Relaxed structures: HfGe2

A uniaxial stress strained HfGe2 along [100]. Positive strain is tensile. The atoms and the rest of the lattice relaxed, so that the only stress is the imposed one.

HfGe2 (Cmcm), -3% uniaxial strain along [100], relaxed in r2SCAN (VASP):
{"group": "Cmcm", "cell": {"a": 3.668, "b": 15.164, "c": 3.774}, "sites": [["Ge", "4c", 0, 0.2498, 0.75], ["Ge", "4c", 0, 0.4419, 0.25], ["Hf", "4c", 0, 0.1072, 0.25]]}

HfGe2 (Cmcm), -3% uniaxial strain along [100], relaxed in PBEsol (GPAW):
{"group": "Cmcm", "cell": {"a": 3.675, "b": 14.88, "c": 3.79}, "sites": [["Ge", "4c", 0, 0.2495, 0.25], ["Ge", "4c", 0, 0.4398, 0.75], ["Hf", "4c", 0, 0.1054, 0.75]]}

HfGe2 (Cmcm), -1.5% uniaxial strain along [100], relaxed in r2SCAN (VASP):
{"group": "Cmcm", "cell": {"a": 3.725, "b": 15.096, "c": 3.757}, "sites": [["Ge", "4c", 0, 0.25, 0.25], ["Ge", "4c", 0, 0.4414, 0.75], ["Hf", "4c", 0, 0.1069, 0.75]]}

HfGe2 (Cmcm), -1.5% uniaxial strain along [100], relaxed in PBEsol (GPAW):
{"group": "Cmcm", "cell": {"a": 3.732, "b": 14.809, "c": 3.771}, "sites": [["Ge", "4c", 0, 0.2499, 0.25], ["Ge", "4c", 0, 0.4392, 0.75], ["Hf", "4c", 0, 0.1049, 0.75]]}

HfGe2 (Cmcm), +1.5% uniaxial strain along [100], relaxed in r2SCAN (VASP):
{"group": "Cmcm", "cell": {"a": 3.838, "b": 14.95, "c": 3.728}, "sites": [["Ge", "4c", 0, 0.2504, 0.25], ["Ge", "4c", 0, 0.4403, 0.75], ["Hf", "4c", 0, 0.1061, 0.75]]}

HfGe2 (Cmcm), +1.5% uniaxial strain along [100], relaxed in PBEsol (GPAW):
{"group": "Cmcm", "cell": {"a": 3.846, "b": 14.679, "c": 3.735}, "sites": [["Ge", "4c", 0, 0.2505, 0.25], ["Ge", "4c", 0, 0.4381, 0.75], ["Hf", "4c", 0, 0.104, 0.75]]}

HfGe2 (Cmcm), +3% uniaxial strain along [100], relaxed in r2SCAN (VASP):
{"group": "Cmcm", "cell": {"a": 3.895, "b": 14.883, "c": 3.715}, "sites": [["Ge", "4c", 0, 0.2506, 0.25], ["Ge", "4c", 0, 0.4398, 0.75], ["Hf", "4c", 0, 0.1057, 0.75]]}

HfGe2 (Cmcm), +3% uniaxial strain along [100], relaxed in PBEsol (GPAW):
{"group": "Cmcm", "cell": {"a": 3.902, "b": 14.622, "c": 3.718}, "sites": [["Ge", "4c", 0, 0.2508, 0.25], ["Ge", "4c", 0, 0.4375, 0.75], ["Hf", "4c", 0, 0.1036, 0.75]]}

HfGe2 (Cmcm), +3% uniaxial strain along [100], other dimensions held, relaxed in r2SCAN (VASP):
{"group": "Cmcm", "cell": {"a": 3.895, "b": 15.025, "c": 3.742}, "sites": [["Ge", "4c", 0, 0.2504, 0.25], ["Ge", "4c", 0, 0.4401, 0.75], ["Hf", "4c", 0, 0.1061, 0.75]]}

HfGe2 (Cmcm), +3% uniaxial strain along [100], other dimensions held, relaxed in PBEsol (GPAW):
{"group": "Cmcm", "cell": {"a": 3.902, "b": 14.74, "c": 3.753}, "sites": [["Ge", "4c", 0, 0.2506, 0.25], ["Ge", "4c", 0, 0.4379, 0.75], ["Hf", "4c", 0, 0.104, 0.75]]}
